Relaxed structures: NbAl3

In NbAl3, one Nb atom in 9 was replaced by Ru or Pd. All runs used one cell of 36 atoms, in which the atoms and the lattice relaxed.

NbAl3 (I4/mmm), relaxed in vdW-DF2 (VASP):
{"group": "I4/mmm", "cell": {"a": 3.887, "c": 8.749}, "sites": [["Al", "2b", 0, 0, 0.5], ["Al", "4d", 0, 0.5, 0.25], ["Nb", "2a", 0, 0, 0]]}

Ru substituting for Nb in NbAl3 (I4/mmm), 1 in 9, relaxed in r2SCAN (VASP):
{"group": "I4/mmm", "cell": {"a": 11.488, "c": 8.49}, "sites": [["Al", "2b", 0, 0, 0.5], ["Al", "4d", 0, 0.5, 0.25], ["Al", "8h", 0.1634, 0.1634, 0], ["Al", "8j", 0, 0.3332, 0.5], ["Al", "16k", 0.1666, 0.3334, 0.25], ["Al", "16n", 0, 0.1672, 0.2479], ["Nb", "8h", 0.1657, 0.1657, 0.5], ["Nb", "8i", 0, 0.3353, 0], ["Ru", "2a", 0, 0, 0]]}

Ru substituting for Nb in NbAl3 (I4/mmm), 1 in 9, relaxed in PBEsol (VASP):
{"group": "I4/mmm", "cell": {"a": 11.469, "c": 8.49}, "sites": [["Al", "2b", 0, 0, 0.5], ["Al", "4d", 0, 0.5, 0.25], ["Al", "8h", 0.1633, 0.1633, 0], ["Al", "8j", 0, 0.3331, 0.5], ["Al", "16k", 0.1666, 0.3334, 0.25], ["Al", "16n", 0, 0.1672, 0.248], ["Nb", "8h", 0.1657, 0.1657, 0.5], ["Nb", "8i", 0, 0.3356, 0], ["Ru", "2a", 0, 0, 0]]}

Ru substituting for Nb in NbAl3 (I4/mmm), 1 in 9, relaxed in vdW-DF2 (VASP):
{"group": "I4/mmm", "cell": {"a": 11.664, "c": 8.676}, "sites": [["Al", "2b", 0, 0, 0.5], ["Al", "4d", 0, 0.5, 0.25], ["Al", "8h", 0.1633, 0.1633, 0], ["Al", "8j", 0, 0.3332, 0.5], ["Al", "16k", 0.1666, 0.3334, 0.25], ["Al", "16n", 0, 0.1676, 0.2483], ["Nb", "8h", 0.1657, 0.1657, 0.5], ["Nb", "8i", 0, 0.3353, 0], ["Ru", "2a", 0, 0, 0]]}

Pd substituting for Nb in NbAl3 (I4/mmm), 1 in 9, relaxed in r2SCAN (VASP):
{"group": "I4/mmm", "cell": {"a": 11.525, "c": 8.499}, "sites": [["Al", "2b", 0, 0, 0.5], ["Al", "4d", 0, 0.5, 0.25], ["Al", "8h", 0.1647, 0.1647, 0], ["Al", "8j", 0, 0.3331, 0.5], ["Al", "16k", 0.1666, 0.3334, 0.25], ["Al", "16n", 0, 0.1682, 0.2494], ["Nb", "8h", 0.1651, 0.1651, 0.5], ["Nb", "8i", 0, 0.3357, 0], ["Pd", "2a", 0, 0, 0]]}

Pd substituting for Nb in NbAl3 (I4/mmm), 1 in 9, relaxed in PBEsol (VASP):
{"group": "I4/mmm", "cell": {"a": 11.508, "c": 8.497}, "sites": [["Al", "2b", 0, 0, 0.5], ["Al", "4d", 0, 0.5, 0.25], ["Al", "8h", 0.1645, 0.1645, 0], ["Al", "8j", 0, 0.333, 0.5], ["Al", "16k", 0.1666, 0.3334, 0.25], ["Al", "16n", 0, 0.1683, 0.2494], ["Nb", "8h", 0.1651, 0.1651, 0.5], ["Nb", "8i", 0, 0.3359, 0], ["Pd", "2a", 0, 0, 0]]}

Pd substituting for Nb in NbAl3 (I4/mmm), 1 in 9, relaxed in vdW-DF2 (VASP):
{"group": "I4/mmm", "cell": {"a": 11.707, "c": 8.688}, "sites": [["Al", "2b", 0, 0, 0.5], ["Al", "4d", 0, 0.5, 0.25], ["Al", "8h", 0.1648, 0.1648, 0], ["Al", "8j", 0, 0.333, 0.5], ["Al", "16k", 0.1666, 0.3334, 0.25], ["Al", "16n", 0, 0.1686, 0.25], ["Nb", "8h", 0.165, 0.165, 0.5], ["Nb", "8i", 0, 0.3355, 0], ["Pd", "2a", 0, 0, 0]]}
